Relaxed structures: Sb4SeTe5

One point defect at a time was put into a sheet of Sb4SeTe5: Sb vacancy (next to 1 Se and 5 Te); Te vacancy (site 1 of 3). The perfect cell has 20 atoms. Its lattice was held, and the atoms relaxed.

A sheet of Sb4SeTe5, relaxed in PBEsol (VASP):
20
Lattice="-4.1949 7.2624 0 -4.1949 -7.2624 0 0 0 20.389" pbc="T T F"
Te -6.292 -1.2 6.521
Te -2.097 -1.2 6.521
Te -4.195 -4.866 6.676
Te -4.195 2.397 6.676
Sb -4.195 -2.37 8.273
Sb -4.195 4.893 8.273
Sb -6.292 1.142 8.376
Sb -2.097 1.142 8.376
Te -2.097 -3.631 10.194
Se -4.195 0 10.194
Se 0 0 10.194
Te -2.097 3.631 10.194
Sb -6.292 -1.142 12.013
Sb -2.097 -1.142 12.013
Sb -4.195 -4.893 12.116
Sb -4.195 2.37 12.116
Te -4.195 -2.397 13.713
Te -4.195 4.866 13.713
Te -6.292 1.2 13.868
Te -2.097 1.2 13.868

A sheet of Sb4SeTe5, relaxed in PBEsol+D3(BJ) (SIESTA):
20
Lattice="-4.1684 7.2101 0 -4.1684 -7.2101 0 0 0 20.389" pbc="T T F"
Te -6.253 -1.194 6.48
Te -2.084 -1.194 6.48
Te -4.168 -4.831 6.636
Te -4.168 2.379 6.636
Sb -4.168 -2.351 8.264
Sb -4.168 4.859 8.264
Sb -6.253 1.133 8.362
Sb -2.084 1.133 8.362
Te -2.084 -3.605 10.194
Se -4.168 0 10.194
Se 0 0 10.194
Te -2.084 3.605 10.194
Sb -6.253 -1.133 12.027
Sb -2.084 -1.133 12.027
Sb -4.168 -4.859 12.125
Sb -4.168 2.351 12.125
Te -4.168 -2.379 13.753
Te -4.168 4.831 13.753
Te -6.253 1.194 13.909
Te -2.084 1.194 13.909

A neutral Sb vacancy (next to 1 Se and 5 Te) in a sheet of Sb4SeTe5, 20-atom cell, relaxed in PBEsol (VASP):
19
Lattice="-4.1949 7.2624 0 -4.1949 -7.2624 0 0 0 20.389" pbc="T T F"
Te -6.365 -1.411 6.615
Te -2.025 -1.411 6.615
Te -4.195 -4.984 6.668
Te -4.195 2.247 6.659
Sb -4.195 -2.455 8.217
Sb -6.283 1.033 8.362
Sb -2.107 1.033 8.362
Sb -4.195 4.691 8.514
Se -4.195 7.06 10.021
Se -4.195 -0.068 10.134
Te -2.201 -3.811 10.346
Te -1.994 3.452 10.346
Sb -6.318 -1.035 12.025
Sb -2.072 -1.035 12.025
Sb -4.195 2.44 11.972
Te -6.985 1.319 13.593
Te -1.405 1.319 13.593
Te -4.195 4.815 13.665
Te -4.195 -1.052 14.009

A neutral Sb vacancy (next to 1 Se and 5 Te) in a sheet of Sb4SeTe5, 20-atom cell, relaxed in PBEsol+D3(BJ) (SIESTA):
19
Lattice="-4.1684 7.2101 0 -4.1684 -7.2101 0 0 0 20.389" pbc="T T F"
Te -4.168 -4.923 6.613
Te -6.34 -1.394 6.598
Te -1.997 -1.394 6.598
Te -4.168 2.268 6.62
Sb -4.168 -2.43 8.23
Sb -6.253 1.048 8.34
Sb -2.083 1.048 8.34
Sb -4.168 4.659 8.544
Se -4.168 7.064 10.039
Se -4.168 -0.062 10.138
Te -6.096 -3.792 10.379
Te -2.241 -3.792 10.379
Sb -6.276 -1.052 12.023
Sb -2.061 -1.052 12.023
Sb -4.168 2.405 12.002
Te -6.914 1.373 13.575
Te -1.422 1.373 13.575
Te -4.168 4.775 13.712
Te -4.168 -1.273 14.011

A neutral Te vacancy (site 1 of 3) in a sheet of Sb4SeTe5, 20-atom cell, relaxed in PBEsol (VASP):
19
Lattice="-4.1949 7.2624 0 -4.1949 -7.2624 0 0 0 20.389" pbc="T T F"
Te -6.363 -1.193 6.575
Te -2.027 -1.193 6.575
Te -4.195 -4.89 6.718
Sb -4.195 4.567 8.146
Sb -4.195 -2.352 8.183
Sb -6.302 1.159 8.465
Sb -2.088 1.159 8.465
Se -4.195 -7.249 10.08
Te -6.279 -3.582 10.192
Te -2.111 -3.582 10.192
Se -4.195 0.003 10.246
Sb -4.195 2.396 12.031
Sb -4.195 -4.892 12.094
Sb -6.288 -1.131 12.08
Sb -2.102 -1.131 12.08
Te -4.195 -2.389 13.725
Te -4.195 4.843 13.728
Te -6.271 1.268 13.846
Te -2.119 1.268 13.846
